InGaAl2Sb4 (Pmm2)

InGaAl2Sb4 was modelled from InGaAl2P4 (Pmm2; itself made from InP by substitution) by replacing P by Sb.

The geometry is from PBEsol (our DFT code, 420 eV cutoff) under symmetry constraints. Single-point runs followed with G0W0@PBE (VASP). Values from the machine-learned potential MACE-MPA-0+D3(BJ) follow a separate relaxation.

Computing times, on virtual CPUs of a shared Intel Xeon (Granite Rapids) server
Method | k-points | One run
PBEsol (our DFT code) | 6×3×4 | 79 s on 1 CPU
r2SCAN (our DFT code) | 6×3×4 | 53 s on 1 CPU
HSE06@PBE (GPAW) | 3×2×2 | not given
G0W0@PBE (VASP) | 3×1×2 | not given
MACE-MPA-0+D3(BJ) | n/a | under 1 s on 1 CPU
One run is the wall time to compute the 8-atom cell from scratch, at fixed geometry with those k-points, plus any analysis of its bands, orbitals and charges, which differs between methods.

The G0W0@PBE gap is rough, as its k-mesh is coarse.

data_InGaAl2Sb4
_symmetry_space_group_name_H-M 'Pmm2'
_symmetry_Int_Tables_number 25
_cell_length_a 4.41
_cell_length_b 8.836
_cell_length_c 6.21
_cell_angle_alpha 90
_cell_angle_beta 90
_cell_angle_gamma 90
loop_
_atom_site_label
_atom_site_fract_x
_atom_site_fract_y
_atom_site_fract_z
Al1 0.5 0.2428 0.5002
Sb1 0 0.2386 0.2574
Sb2 0.5 0.5 0.7249
Sb3 0.5 0 0.7587
Ga1 0 0 0.0007
In1 0 0.5 0.0004

Al has 4 Sb at 2.67 to 2.68 Å; In has 4 Sb at 2.79 to 2.81 Å; Ga has 4 Sb at 2.64 to 2.67 Å.

Property | Method and value
Band gap (eV) | PBEsol gives 0.45, G0W0@PBE gives 0.95
Formation energy (eV/atom) | PBEsol gives −0.100, MACE-MPA-0+D3(BJ) gives −0.080
Volume per atom (Å³) | PBEsol gives 30.25, MACE-MPA-0+D3(BJ) gives 30.16
Bulk modulus (GPa) | PBEsol gives 50, MACE-MPA-0+D3(BJ) gives 54
Harmonic-mean electron mass (m_e) | PBEsol gives 0.121
Harmonic-mean hole mass (m_e) | PBEsol gives 0.09

In PBEsol the gap is indirect; the valence edge is mainly Sb p. r2SCAN in our DFT code disagrees on the formation energy, giving −0.244 eV/atom.

At 0 K, PBEsol finds no imaginary vibration at the zone centre.